Computed properties of Pd2Sn (Cmc21)

Pd2Sn was derived from Pd2Sb (Cmc21) by replacing Sb by Sn.

The DFT code relaxed the cell in r2SCAN, with the DFT code's soft PAW datasets, plane waves to 500 eV, Gaussian smearing of 0.1 eV. A copy was also relaxed with the hybrid HSE06, PBEsol and the machine-learned potential MACE-MPA-0.

Computing times, on virtual CPUs of a shared Intel Xeon server
Method | k-points | One run
r2SCAN | 9×4×9 | 2.2 min on 4 CPUs
PBEsol | 9×4×9 | 2.8 min on 1 CPU
HSE06 | 9×4×9 | 2.4 min on 16 CPUs
HSEsol | 9×4×9 | 2.1 min on 16 CPUs
MACE-MPA-0 | n/a | under 1 s on 1 CPU
One run is the wall time to compute the 12-atom cell from scratch, at fixed geometry with those k-points, plus any analysis of its bands, orbitals and charges, which differs between methods.

HSE06 tends to make a metal's bands too wide and its moments too large, so a GGA is often nearer to measurement. The density of states is a broadened average over interpolated bands, and can be 20% or more from the value at the Fermi level itself.

The crystal is orthorhombic, Cmc21 (No. 36), with a = 3.234 Å, b = 17.795 Å, c = 7.174 Å. Its sites are Pd 4a (0, 0.0384, 0.002), 4a (0, 0.1770, 0.599), 4a (0, 0.3299, 0.446), 4a (0, 0.5866, 0.323); Sn 4a (0, 0.2053, 0.230), 4a (0, 0.4426, 0.192).

Property | Method and value
Formation energy (eV/atom) | r2SCAN gives −0.489, HSE06 gives −0.683, PBEsol gives −0.520, MACE-MPA-0 gives −0.510
Volume per atom (Å³) | r2SCAN gives 17.21, HSE06 gives 17.13, PBEsol gives 16.78, MACE-MPA-0 gives 17.79
Bulk modulus (GPa) | r2SCAN gives 138, PBEsol gives 152, MACE-MPA-0 gives 110
Density of states within 0.4 eV of E_F (states/eV per atom) | r2SCAN gives 0.39, HSE06 gives 0.33, PBEsol gives 0.41
Shear modulus (GPa) | r2SCAN gives 35, PBEsol gives 40, MACE-MPA-0 gives 31
Debye temperature from elasticity (K) | r2SCAN gives 237, PBEsol gives 250, MACE-MPA-0 gives 223
Highest phonon at Γ (cm⁻¹) | PBEsol gives 212, MACE-MPA-0 gives 186

It has no band gap in r2SCAN. It has none in HSE06 or HSEsol either.

A sample of this composition has been made, with a cell that fits Pnma (quoted by Webmineral (n.d.)).

At 0 K, PBEsol finds no imaginary vibration at the zone centre.